Relaxed structures from a DFT study of Se on O's site in ZrO2 (Pca21)

They can include metastable forms and reference structures, such as a clean host or a free molecule. Learned potentials proposed many of the starting structures, and made any amorphous part.

A periodic cell (O63SeZr32), relaxed in r2SCAN:
96
Lattice="10.5722 0 0 5.2861 -10.1442 0 5.2861 0 -10.1948" pbc="T T T"
Zr 13.358 -6.292 -10.194
Zr 18.631 -6.255 -10.19
O 19.876 -10.012 -9.038
O 9.242 -4.722 -8.954
O 6.754 -0.227 -8.993
O 14.71 -10.008 -8.941
O 11.949 -5.261 -8.908
O 17.209 -5.238 -8.933
O 14.603 -4.899 -8.915
O 12.01 -0.195 -8.936
O 16.552 -7.976 -8.372
O 13.929 -7.303 -8.374
O 5.954 -2.857 -8.381
O 11.265 -2.93 -8.365
O 13.916 -2.192 -8.383
O 8.495 -7.08 -8.298
O 8.623 -2.127 -8.298
Se 11.019 -8.13 -8.009
Zr 18.354 -8.923 -7.684
Zr 15.697 -6.253 -7.653
Zr 7.674 -3.82 -7.669
Zr 5.137 -1.12 -7.687
Zr 13.278 -9.086 -7.642
Zr 10.276 -5.854 -7.568
Zr 13.08 -3.877 -7.649
Zr 10.482 -1.224 -7.643
O 9.167 -9.952 -6.406
O 6.484 -5.248 -6.375
O 14.427 -4.896 -6.367
O 6.616 -0.289 -6.386
O 11.846 -0.166 -6.406
O 14.547 -9.996 -6.347
O 11.788 -5.201 -6.33
O 9.087 -4.746 -6.312
O 4.594 -2.181 -5.853
O 7.257 -7.96 -5.813
O 15.186 -7.264 -5.822
O 7.211 -2.903 -5.789
O 12.52 -2.854 -5.829
O 9.912 -2.168 -5.772
O 12.653 -8.056 -5.655
O 9.886 -7.088 -5.618
Zr 10.78 -8.904 -5.188
Zr 16.06 -8.966 -5.107
Zr 13.388 -6.27 -5.077
Zr 8.076 -6.247 -5.073
Zr 5.436 -3.877 -5.095
Zr 8.098 -1.207 -5.106
Zr 13.409 -1.166 -5.135
Zr 10.756 -3.848 -5.026
O 9.365 -9.923 -3.866
O 12.002 -0.198 -3.865
O 14.63 -9.952 -3.848
O 6.697 -5.263 -3.807
O 12.018 -5.259 -3.8
O 9.354 -4.862 -3.784
O 14.648 -4.892 -3.813
O 6.694 -0.197 -3.848
O 11.266 -7.966 -3.262
O 5.994 -2.889 -3.258
O 3.361 -2.187 -3.288
O 8.636 -2.207 -3.275
O 5.986 -7.993 -3.25
O 8.589 -7.227 -3.208
O 13.931 -7.249 -3.243
O 11.307 -2.895 -3.237
Zr 7.796 -8.98 -2.585
Zr 13.032 -8.96 -2.609
Zr 10.399 -6.269 -2.558
Zr 5.127 -1.162 -2.599
Zr 10.396 -1.194 -2.605
Zr 5.125 -6.276 -2.545
Zr 7.765 -3.909 -2.549
Zr 13.082 -3.897 -2.534
O 14.429 -9.982 -1.352
O 1.258 -0.264 -1.354
O 9.164 -9.96 -1.29
O 6.508 -5.295 -1.267
O 11.78 -5.27 -1.276
O 3.877 -4.912 -1.272
O 9.133 -4.901 -1.254
O 6.517 -0.203 -1.298
O 9.867 -2.189 -0.756
O 7.203 -7.998 -0.725
O 12.514 -7.969 -0.724
O 4.557 -7.289 -0.717
O 9.857 -7.271 -0.715
O 1.954 -2.928 -0.686
O 7.224 -2.92 -0.716
O 4.594 -2.199 -0.746
Zr 5.42 -9.058 -0.195
Zr 10.757 -8.97 -0.032
Zr 5.458 -3.89 -0.049
Zr 10.699 -3.903 -0.026
Zr 2.827 -1.218 -0.03
Zr 8.082 -1.194 -0.036

A periodic cell (O63SeZr32, charge +2), relaxed in r2SCAN:
96
Lattice="10.5722 0 0 5.2861 -10.1442 0 5.2861 0 -10.1948" pbc="T T T"
O 19.954 -9.889 -8.983
O 6.695 -0.251 -8.999
O 14.713 -9.969 -8.909
O 17.287 -5.256 -8.894
O 11.955 -5.172 -8.941
O 14.606 -5.068 -8.9
O 9.229 -4.654 -8.941
O 12.038 -0.167 -8.932
O 13.226 -7.482 -8.453
O 16.529 -7.918 -8.392
O 5.919 -2.91 -8.351
O 11.259 -2.912 -8.35
O 13.918 -2.184 -8.403
Se 11.377 -7.808 -8.3
O 8.759 -7.175 -8.341
O 8.579 -2.027 -8.229
Zr 18.351 -8.915 -7.684
Zr 5.099 -1.152 -7.7
Zr 15.803 -6.191 -7.576
Zr 13.089 -3.881 -7.637
Zr 7.674 -3.758 -7.65
Zr 10.515 -1.218 -7.622
Zr 13.204 -9.364 -7.545
Zr 10.23 -5.759 -7.546
O 9.203 -9.893 -6.43
O 14.44 -4.893 -6.361
O 6.56 -0.287 -6.383
O 11.869 -0.147 -6.403
O 14.563 -10.048 -6.286
O 6.5 -5.21 -6.348
O 11.798 -5.198 -6.336
O 9.066 -4.721 -6.274
O 7.225 -7.9 -5.877
O 15.131 -7.306 -5.923
O 4.581 -2.168 -5.867
O 9.886 -7.14 -5.766
O 7.199 -2.878 -5.766
O 12.529 -2.846 -5.839
O 9.93 -2.182 -5.75
O 12.613 -8.077 -5.708
Zr 16.062 -8.961 -5.104
Zr 10.77 -8.893 -5.144
Zr 13.382 -6.291 -5.096
Zr 5.421 -3.844 -5.063
Zr 13.425 -1.157 -5.136
Zr 8.1 -6.256 -5.048
Zr 10.784 -3.842 -4.995
Zr 8.117 -1.247 -5.028
O 9.38 -9.938 -3.865
O 12.015 -0.198 -3.873
O 14.658 -9.958 -3.817
O 6.714 -5.253 -3.815
O 12.039 -5.27 -3.788
O 9.384 -4.886 -3.775
O 14.655 -4.905 -3.813
O 6.713 -0.193 -3.831
O 6.02 -7.966 -3.325
O 11.276 -7.959 -3.267
O 13.952 -7.274 -3.306
O 8.641 -7.245 -3.253
O 3.381 -2.196 -3.295
O 8.669 -2.222 -3.259
O 6.006 -2.878 -3.248
O 11.334 -2.907 -3.217
Zr 7.808 -8.982 -2.606
Zr 13.052 -8.957 -2.6
Zr 5.13 -6.287 -2.572
Zr 7.773 -3.909 -2.561
Zr 5.14 -1.154 -2.58
Zr 10.424 -1.214 -2.6
Zr 10.431 -6.262 -2.531
Zr 13.106 -3.898 -2.528
O 1.282 -0.272 -1.371
O 14.428 -10.011 -1.343
O 9.168 -9.947 -1.289
O 6.519 -5.276 -1.289
O 3.899 -4.915 -1.263
O 9.151 -4.867 -1.256
O 6.523 -0.189 -1.288
O 11.799 -5.271 -1.249
O 7.16 -7.97 -0.847
O 4.531 -7.321 -0.804
O 12.501 -7.942 -0.733
O 9.803 -7.269 -0.683
O 1.965 -2.93 -0.657
O 7.227 -2.887 -0.732
O 4.588 -2.174 -0.722
O 9.896 -2.186 -0.714
Zr 5.423 -9.08 -0.271
Zr 8.017 -6.248 -0.102
Zr 5.469 -3.862 -0.055
Zr 10.756 -8.959 -0.035
Zr 13.381 -6.252 -0.013
Zr 10.717 -3.92 0
Zr 2.834 -1.208 -0.042
Zr 8.09 -1.192 -0.037

A periodic cell (O63SeZr32, charge +4), relaxed in r2SCAN:
96
Lattice="10.5722 0 0 5.2861 -10.1442 0 5.2861 0 -10.1948" pbc="T T T"
Zr 8.071 -1.181 -10.158
O 9.156 -4.674 -9.058
O 11.999 -5.254 -8.991
O 11.99 -9.996 -8.908
O 14.739 -9.99 -8.894
O 19.933 -9.874 -8.926
O 17.25 -5.276 -8.92
O 14.639 -4.884 -8.933
O 11.99 -0.272 -8.907
O 13.89 -7.313 -8.459
O 16.669 -7.924 -8.431
O 5.967 -2.779 -8.447
O 13.894 -2.135 -8.373
O 11.153 -3.105 -8.267
O 8.553 -2.059 -8.256
O 8.95 -7.276 -8.153
Zr 15.681 -6.259 -7.674
Zr 10.374 -5.498 -7.708
Zr 13.131 -3.852 -7.651
Zr 7.625 -3.792 -7.675
Zr 13.333 -9.055 -7.599
Zr 18.235 -9.053 -7.621
Zr 10.453 -1.274 -7.626
Zr 5.107 -1.137 -7.618
Se 10.592 -7.935 -7.402
O 6.455 -5.25 -6.39
O 14.424 -4.919 -6.38
O 9.091 -4.73 -6.364
O 11.799 -0.174 -6.368
O 9.122 -9.975 -6.299
O 14.522 -10.025 -6.33
O 11.823 -5.157 -6.34
O 6.586 -0.273 -6.342
O 12.383 -7.943 -6.033
O 7.207 -7.916 -5.861
O 15.051 -7.373 -5.934
O 9.999 -7.212 -5.862
O 4.576 -2.203 -5.867
O 7.186 -2.914 -5.787
O 12.518 -2.842 -5.848
O 9.903 -2.177 -5.762
Zr 16.037 -8.963 -5.061
Zr 13.374 -6.26 -5.114
Zr 8.028 -6.215 -5.121
Zr 5.416 -3.882 -5.083
Zr 8.118 -1.256 -5.092
Zr 13.376 -1.215 -5.06
Zr 10.78 -9.156 -4.96
Zr 10.769 -3.827 -5.009
O 9.357 -4.921 -3.852
O 14.64 -9.974 -3.821
O 6.711 -5.292 -3.85
O 12.011 -5.277 -3.818
O 14.636 -4.938 -3.85
O 6.726 -0.238 -3.794
O 12.023 -0.183 -3.812
O 9.383 -10.018 -3.746
O 8.689 -7.32 -3.407
O 11.348 -7.967 -3.343
O 13.956 -7.307 -3.345
O 3.392 -2.239 -3.281
O 8.663 -2.228 -3.275
O 6.011 -7.981 -3.25
O 5.988 -2.935 -3.225
O 11.322 -2.896 -3.243
Zr 13.078 -8.964 -2.559
Zr 5.134 -6.28 -2.566
Zr 10.419 -6.279 -2.598
Zr 7.788 -3.918 -2.579
Zr 13.083 -3.905 -2.553
Zr 10.413 -1.206 -2.584
Zr 7.811 -8.961 -2.543
Zr 5.131 -1.243 -2.483
O 14.463 -9.97 -1.304
O 6.539 -5.274 -1.323
O 11.82 -5.289 -1.288
O 3.895 -4.913 -1.322
O 9.185 -4.893 -1.307
O 1.238 -0.252 -1.288
O 6.523 -0.181 -1.266
O 9.133 -9.973 -1.226
O 9.843 -7.312 -0.821
O 12.531 -7.953 -0.735
O 7.161 -7.947 -0.741
O 4.561 -7.255 -0.681
O 1.962 -2.904 -0.7
O 7.209 -2.872 -0.726
O 4.553 -2.17 -0.663
O 9.858 -2.187 -0.741
Zr 5.416 -9.04 -0.205
Zr 8.116 -6.268 -0.063
Zr 13.331 -6.208 -0.077
Zr 5.475 -3.873 -0.131
Zr 10.73 -3.89 -0.056
Zr 10.749 -8.974 -0.03
Zr 8.106 -1.19 -0.028

A periodic cell (O63SeZr32, charge -2), relaxed in r2SCAN:
96
Lattice="10.5722 0 0 5.2861 -10.1442 0 5.2861 0 -10.1948" pbc="T T T"
Zr 16.036 -8.97 -10.18
Zr 13.262 -1.314 -10.078
O 19.912 -10.05 -9.016
O 9.259 -4.66 -8.995
O 6.774 -0.243 -8.981
O 14.739 -10.065 -8.927
O 11.911 -5.196 -8.95
O 17.206 -5.238 -8.946
O 14.576 -4.918 -8.945
O 11.573 -2.547 -8.877
O 12.081 -0.037 -8.923
O 13.926 -7.327 -8.393
O 5.981 -2.868 -8.379
O 16.554 -7.926 -8.35
O 8.511 -7.033 -8.306
O 8.666 -2.163 -8.286
O 13.978 -2.214 -8.3
Se 11.045 -8.079 -8.028
Zr 18.387 -8.874 -7.68
Zr 15.669 -6.225 -7.665
Zr 7.677 -3.85 -7.676
Zr 5.151 -1.136 -7.676
Zr 13.29 -9.118 -7.649
Zr 10.319 -5.76 -7.562
Zr 12.91 -3.873 -7.597
Zr 10.506 -1.399 -7.546
O 9.185 -9.929 -6.401
O 6.486 -5.264 -6.396
O 14.447 -4.868 -6.383
O 6.626 -0.288 -6.386
O 11.859 -0.178 -6.406
O 14.558 -10.001 -6.336
O 11.922 -5.421 -6.268
O 9.038 -4.794 -6.288
O 7.252 -7.983 -5.799
O 15.197 -7.267 -5.82
O 7.208 -2.906 -5.805
O 12.518 -2.825 -5.828
O 4.609 -2.145 -5.816
O 9.885 -2.128 -5.681
O 12.678 -8.104 -5.633
O 9.88 -7.113 -5.589
Zr 10.798 -8.896 -5.188
Zr 10.776 -3.903 -5.151
Zr 16.051 -8.999 -5.115
Zr 8.067 -6.275 -5.075
Zr 13.418 -6.291 -5.079
Zr 5.417 -3.884 -5.133
Zr 8.089 -1.199 -5.091
Zr 13.414 -1.135 -5.134
O 9.358 -9.917 -3.856
O 11.992 -0.198 -3.857
O 14.623 -9.953 -3.818
O 6.659 -5.291 -3.846
O 12.01 -5.262 -3.793
O 9.345 -4.883 -3.818
O 14.631 -4.897 -3.829
O 6.686 -0.204 -3.824
O 5.975 -8.001 -3.253
O 5.97 -2.902 -3.313
O 11.295 -2.89 -3.252
O 3.341 -2.18 -3.307
O 8.617 -2.211 -3.288
O 11.259 -7.977 -3.249
O 13.917 -7.271 -3.213
O 8.569 -7.23 -3.186
Zr 7.773 -8.986 -2.57
Zr 13.027 -8.99 -2.557
Zr 5.099 -6.292 -2.563
Zr 10.399 -6.264 -2.578
Zr 7.77 -3.937 -2.633
Zr 13.047 -3.878 -2.553
Zr 5.121 -1.176 -2.608
Zr 10.356 -1.236 -2.58
O 9.134 -9.965 -1.28
O 14.377 -10.02 -1.306
O 6.517 -5.326 -1.305
O 11.766 -5.269 -1.278
O 3.865 -4.928 -1.306
O 9.125 -4.91 -1.285
O 1.231 -0.278 -1.343
O 6.452 -0.207 -1.262
O 7.231 -2.92 -0.927
O 4.536 -2.237 -0.839
O 7.189 -8.013 -0.718
O 12.501 -7.948 -0.717
O 4.549 -7.307 -0.724
O 9.845 -7.27 -0.715
O 1.935 -2.927 -0.689
O 9.838 -2.21 -0.717
Zr 5.386 -9.087 -0.179
Zr 5.492 -3.878 -0.139
Zr 8.075 -6.297 -0.015
Zr 13.351 -6.243 -0.005
Zr 10.678 -3.916 -0.022
Zr 2.839 -1.225 -0.026

A periodic cell (O63SeZr32, charge -4), relaxed in r2SCAN:
96
Lattice="10.5722 0 0 5.2861 -10.1442 0 5.2861 0 -10.1948" pbc="T T T"
Zr 13.375 -6.25 -10.193
Zr 13.266 -1.316 -10.079
O 19.907 -10.069 -9.027
O 9.25 -4.652 -8.96
O 12.072 -0.033 -8.964
O 14.737 -10.061 -8.92
O 11.888 -5.191 -8.913
O 17.2 -5.232 -8.915
O 14.569 -4.896 -8.927
O 6.792 -0.23 -8.94
O 11.543 -2.561 -8.848
O 16.542 -7.919 -8.39
O 13.902 -7.311 -8.395
O 5.973 -2.864 -8.351
O 8.507 -7.024 -8.337
O 13.959 -2.212 -8.281
O 8.653 -2.178 -8.237
Se 11.009 -8.059 -8.035
Zr 18.417 -8.879 -7.765
Zr 15.663 -6.223 -7.673
Zr 5.145 -1.125 -7.676
Zr 13.282 -9.099 -7.637
Zr 7.66 -3.868 -7.618
Zr 12.892 -3.869 -7.573
Zr 10.266 -5.767 -7.504
Zr 10.478 -1.436 -7.514
O 14.545 -10.025 -6.352
O 9.176 -9.928 -6.421
O 6.42 -5.26 -6.353
O 14.416 -4.86 -6.363
O 6.604 -0.271 -6.372
O 11.867 -0.204 -6.434
O 11.893 -5.417 -6.233
O 8.973 -4.839 -6.224
O 7.268 -7.983 -5.986
O 15.132 -7.302 -5.92
O 7.194 -2.878 -5.792
O 12.493 -2.819 -5.81
O 4.589 -2.14 -5.809
O 12.658 -8.091 -5.618
O 9.871 -2.132 -5.647
O 9.836 -7.123 -5.537
Zr 16.083 -8.976 -5.217
Zr 10.775 -8.885 -5.176
Zr 13.428 -6.278 -5.063
Zr 5.406 -3.876 -5.077
Zr 10.754 -3.905 -5.091
Zr 8.078 -1.172 -5.081
Zr 13.417 -1.117 -5.133
Zr 7.962 -6.394 -4.927
O 9.339 -9.921 -3.888
O 14.618 -9.874 -3.854
O 11.933 -0.161 -3.868
O 12.03 -5.253 -3.766
O 6.716 -5.136 -3.818
O 9.368 -4.884 -3.773
O 14.66 -4.934 -3.806
O 6.68 -0.181 -3.822
O 6.239 -7.65 -3.744
O 5.977 -2.826 -3.293
O 3.338 -2.179 -3.316
O 8.633 -2.15 -3.275
O 11.277 -7.967 -3.233
O 13.959 -7.288 -3.211
O 11.305 -2.856 -3.219
O 8.61 -7.225 -3.089
Zr 13.039 -8.995 -2.555
Zr 7.806 -3.873 -2.616
Zr 5.093 -1.119 -2.608
Zr 10.386 -1.11 -2.573
Zr 7.585 -8.954 -2.486
Zr 5.131 -6.418 -2.477
Zr 10.407 -6.264 -2.549
Zr 13.047 -3.862 -2.531
O 14.329 -10.076 -1.287
O 9.149 -9.927 -1.279
O 6.537 -5.327 -1.283
O 11.776 -5.265 -1.262
O 3.891 -4.905 -1.294
O 9.144 -4.877 -1.262
O 1.354 -0.453 -1.25
O 6.455 -0.207 -1.276
O 7.23 -2.931 -0.888
O 4.547 -2.227 -0.833
O 7.207 -7.975 -0.676
O 12.509 -7.944 -0.724
O 4.526 -7.256 -0.659
O 9.869 -7.223 -0.664
O 9.85 -2.208 -0.691
O 1.978 -2.98 -0.631
Zr 5.429 -9.1 -0.236
Zr 5.482 -3.894 -0.132
Zr 10.737 -8.97 -0.004
Zr 13.353 -6.215 -0.002
Zr 10.693 -3.89 -0.009
Zr 2.874 -1.222 0

A periodic cell (O63SeZr32, charge -3, atomic moments summing to 0.8 μB), relaxed in r2SCAN:
96
Lattice="10.5722 0 0 5.2861 -10.1442 0 5.2861 0 -10.1948" pbc="T T T"
Zr 16.038 -8.975 -10.177
Zr 18.657 -6.251 -10.185
Zr 13.262 -1.325 -10.074
O 19.921 -10.059 -9.018
O 17.192 -5.252 -8.951
O 11.923 -5.175 -8.962
O 9.229 -4.583 -9
O 6.767 -0.241 -8.984
O 14.738 -10.055 -8.928
O 14.577 -4.92 -8.946
O 11.579 -2.539 -8.877
O 12.093 -0.026 -8.941
O 13.928 -7.322 -8.383
O 5.979 -2.873 -8.381
O 16.547 -7.932 -8.349
O 8.491 -7.034 -8.311
O 13.986 -2.211 -8.304
O 8.651 -2.135 -8.264
Se 11.041 -8.047 -8.05
Zr 13.28 -9.12 -7.651
Zr 18.39 -8.872 -7.683
Zr 15.673 -6.224 -7.67
Zr 7.69 -3.876 -7.661
Zr 5.157 -1.143 -7.68
Zr 12.911 -3.876 -7.601
Zr 10.3 -5.736 -7.539
Zr 10.495 -1.42 -7.527
O 9.193 -9.918 -6.403
O 6.486 -5.27 -6.393
O 14.473 -4.851 -6.384
O 6.625 -0.28 -6.389
O 11.864 -0.168 -6.415
O 14.561 -9.995 -6.337
O 11.984 -5.417 -6.295
O 9.001 -4.733 -6.229
O 7.254 -7.978 -5.8
O 15.203 -7.264 -5.818
O 7.183 -2.883 -5.788
O 12.505 -2.802 -5.846
O 4.602 -2.14 -5.814
O 9.892 -2.121 -5.665
O 12.678 -8.104 -5.64
O 9.881 -7.096 -5.587
Zr 10.8 -8.886 -5.193
Zr 10.773 -3.941 -5.179
Zr 16.054 -9 -5.122
Zr 8.067 -6.271 -5.069
Zr 13.429 -6.284 -5.093
Zr 5.421 -3.878 -5.133
Zr 8.093 -1.198 -5.093
Zr 13.412 -1.131 -5.144
O 9.357 -9.917 -3.857
O 11.991 -0.203 -3.862
O 14.627 -9.954 -3.818
O 6.658 -5.287 -3.844
O 12.008 -5.281 -3.795
O 9.348 -4.894 -3.791
O 14.628 -4.898 -3.831
O 6.685 -0.204 -3.827
O 5.981 -8.004 -3.26
O 5.963 -2.906 -3.3
O 3.336 -2.186 -3.313
O 8.61 -2.214 -3.284
O 11.254 -7.983 -3.249
O 13.916 -7.278 -3.224
O 8.571 -7.239 -3.182
O 11.293 -2.905 -3.248
Zr 7.775 -8.992 -2.57
Zr 13.028 -8.991 -2.557
Zr 5.095 -6.298 -2.57
Zr 10.401 -6.27 -2.565
Zr 7.769 -3.942 -2.625
Zr 13.041 -3.887 -2.555
Zr 5.116 -1.179 -2.606
Zr 10.358 -1.247 -2.586
O 9.133 -9.972 -1.279
O 14.375 -10.031 -1.309
O 6.514 -5.343 -1.307
O 11.769 -5.265 -1.279
O 3.871 -4.94 -1.31
O 9.121 -4.915 -1.274
O 1.232 -0.287 -1.347
O 6.45 -0.21 -1.269
O 7.232 -2.926 -0.924
O 4.546 -7.333 -0.752
O 4.538 -2.239 -0.837
O 7.194 -8.022 -0.722
O 12.495 -7.944 -0.731
O 9.844 -7.273 -0.706
O 1.94 -2.928 -0.694
O 9.841 -2.216 -0.721
Zr 5.388 -9.1 -0.179
Zr 5.49 -3.898 -0.131
Zr 8.065 -6.298 -0.004
Zr 10.684 -3.92 -0.014
Zr 2.85 -1.238 -0.01

A periodic cell (O63SeZr32, charge -1, atomic moments summing to 0.7 μB), relaxed in r2SCAN:
96
Lattice="10.5722 0 0 5.2861 -10.1442 0 5.2861 0 -10.1948" pbc="T T T"
Zr 13.349 -6.294 -10.182
Zr 18.649 -6.264 -10.176
O 19.881 -10.024 -9.043
O 9.201 -4.633 -8.956
O 6.744 -0.227 -8.995
O 14.704 -10 -8.945
O 17.193 -5.253 -8.935
O 11.962 -5.234 -8.915
O 14.602 -4.902 -8.913
O 12.006 -0.2 -8.942
O 16.539 -7.989 -8.37
O 13.925 -7.299 -8.357
O 5.954 -2.864 -8.374
O 13.917 -2.192 -8.382
O 8.472 -7.082 -8.305
O 11.263 -2.927 -8.35
O 8.611 -2.104 -8.27
Se 11.008 -8.089 -8.032
Zr 18.354 -8.92 -7.688
Zr 15.7 -6.256 -7.657
Zr 5.145 -1.124 -7.69
Zr 13.271 -9.096 -7.641
Zr 10.242 -5.828 -7.57
Zr 7.679 -3.851 -7.646
Zr 13.08 -3.881 -7.646
Zr 10.467 -1.224 -7.636
O 9.174 -9.943 -6.406
O 6.49 -5.255 -6.369
O 14.446 -4.887 -6.371
O 6.615 -0.286 -6.386
O 11.855 -0.164 -6.407
O 14.553 -9.984 -6.343
O 11.828 -5.206 -6.327
O 9.087 -4.688 -6.249
O 7.255 -7.955 -5.816
O 15.189 -7.257 -5.812
O 7.194 -2.89 -5.762
O 12.522 -2.849 -5.83
O 4.59 -2.176 -5.847
O 9.927 -2.145 -5.751
O 12.648 -8.06 -5.657
O 9.882 -7.083 -5.61
Zr 10.78 -8.903 -5.19
Zr 16.061 -8.967 -5.112
Zr 13.386 -6.263 -5.096
Zr 8.083 -6.245 -5.067
Zr 5.437 -3.875 -5.096
Zr 8.103 -1.204 -5.107
Zr 13.407 -1.164 -5.139
Zr 10.758 -3.874 -5.041
O 9.361 -9.925 -3.864
O 12 -0.202 -3.866
O 14.632 -9.951 -3.845
O 6.69 -5.262 -3.807
O 12.013 -5.272 -3.796
O 9.353 -4.868 -3.758
O 14.637 -4.891 -3.821
O 6.688 -0.2 -3.846
O 5.987 -7.999 -3.252
O 11.254 -7.975 -3.259
O 13.92 -7.25 -3.254
O 3.356 -2.189 -3.285
O 8.624 -2.207 -3.267
O 8.584 -7.23 -3.195
O 5.981 -2.899 -3.243
O 11.304 -2.906 -3.235
Zr 7.792 -8.986 -2.58
Zr 13.031 -8.959 -2.609
Zr 5.115 -6.281 -2.557
Zr 5.123 -1.17 -2.593
Zr 10.395 -1.208 -2.611
Zr 10.399 -6.273 -2.546
Zr 7.764 -3.914 -2.545
Zr 13.076 -3.904 -2.537
O 14.421 -10.002 -1.357
O 1.259 -0.28 -1.358
O 9.163 -9.968 -1.289
O 6.509 -5.318 -1.271
O 11.782 -5.27 -1.274
O 3.883 -4.923 -1.282
O 6.514 -0.21 -1.299
O 9.131 -4.905 -1.24
O 4.549 -7.319 -0.754
O 9.869 -2.198 -0.755
O 7.206 -8.01 -0.721
O 12.505 -7.969 -0.737
O 9.853 -7.273 -0.703
O 1.956 -2.933 -0.688
O 7.225 -2.926 -0.718
O 4.594 -2.204 -0.739
Zr 5.416 -9.075 -0.207
Zr 10.756 -8.976 -0.029
Zr 5.46 -3.919 -0.04
Zr 10.706 -3.91 -0.013
Zr 2.835 -1.233 -0.013
Zr 8.078 -1.203 -0.034

A periodic cell (O63SeZr32, charge +1, atomic moments summing to 0.8 μB), relaxed in r2SCAN:
96
Lattice="10.5722 0 0 5.2861 -10.1442 0 5.2861 0 -10.1948" pbc="T T T"
O 19.911 -9.965 -9.019
O 9.23 -4.709 -8.966
O 6.745 -0.186 -8.992
O 14.715 -9.995 -8.933
O 17.236 -5.272 -8.925
O 11.964 -5.245 -8.912
O 14.612 -4.908 -8.917
O 12.014 -0.203 -8.94
O 16.57 -7.957 -8.374
O 13.847 -7.321 -8.358
O 5.949 -2.863 -8.396
O 13.916 -2.166 -8.385
O 8.627 -7.145 -8.286
O 11.251 -2.948 -8.346
O 8.613 -2.112 -8.291
Se 10.942 -8.049 -8.076
Zr 18.322 -8.954 -7.67
Zr 7.659 -3.815 -7.674
Zr 5.139 -1.135 -7.687
Zr 13.255 -9.135 -7.619
Zr 15.685 -6.253 -7.646
Zr 10.303 -5.751 -7.555
Zr 13.093 -3.862 -7.646
Zr 10.477 -1.226 -7.642
O 9.184 -9.926 -6.413
O 6.479 -5.248 -6.381
O 14.426 -4.892 -6.368
O 6.6 -0.259 -6.395
O 11.846 -0.162 -6.406
O 14.541 -9.995 -6.348
O 11.805 -5.171 -6.318
O 9.076 -4.715 -6.303
O 4.593 -2.176 -5.868
O 7.252 -7.953 -5.816
O 15.182 -7.262 -5.82
O 7.198 -2.884 -5.805
O 12.522 -2.839 -5.828
O 9.916 -2.155 -5.765
O 12.623 -8.026 -5.742
O 9.899 -7.089 -5.67
Zr 10.778 -8.898 -5.18
Zr 16.058 -8.96 -5.098
Zr 13.39 -6.264 -5.083
Zr 8.086 -6.246 -5.08
Zr 5.437 -3.876 -5.097
Zr 8.097 -1.21 -5.098
Zr 13.419 -1.161 -5.132
Zr 10.763 -3.825 -5.003
O 14.631 -9.952 -3.85
O 9.377 -9.925 -3.867
O 6.701 -0.188 -3.855
O 12.01 -0.197 -3.871
O 6.704 -5.264 -3.817
O 12.027 -5.254 -3.797
O 9.361 -4.868 -3.787
O 14.653 -4.891 -3.818
O 11.279 -7.957 -3.283
O 13.937 -7.256 -3.27
O 6.006 -2.887 -3.263
O 3.374 -2.185 -3.294
O 8.648 -2.214 -3.285
O 5.994 -8.001 -3.24
O 8.609 -7.235 -3.229
O 11.322 -2.897 -3.22
Zr 7.811 -8.983 -2.593
Zr 13.039 -8.958 -2.61
Zr 5.132 -6.275 -2.558
Zr 10.41 -6.263 -2.561
Zr 7.773 -3.914 -2.556
Zr 5.139 -1.164 -2.596
Zr 10.403 -1.196 -2.617
Zr 13.099 -3.893 -2.538
O 14.435 -9.995 -1.361
O 1.28 -0.282 -1.365
O 9.174 -9.958 -1.289
O 6.52 -5.292 -1.272
O 11.802 -5.277 -1.275
O 3.891 -4.915 -1.278
O 9.147 -4.898 -1.258
O 6.526 -0.197 -1.301
O 9.876 -2.191 -0.752
O 7.202 -7.997 -0.733
O 12.518 -7.965 -0.726
O 4.55 -7.298 -0.747
O 9.856 -7.268 -0.712
O 1.968 -2.932 -0.678
O 7.229 -2.907 -0.719
O 4.597 -2.193 -0.742
Zr 5.432 -9.068 -0.252
Zr 5.468 -3.886 -0.058
Zr 10.758 -8.97 -0.037
Zr 8.075 -6.289 -0.006
Zr 13.363 -6.251 -0.019
Zr 10.715 -3.911 -0.032
Zr 2.833 -1.213 -0.027
Zr 8.095 -1.194 -0.043
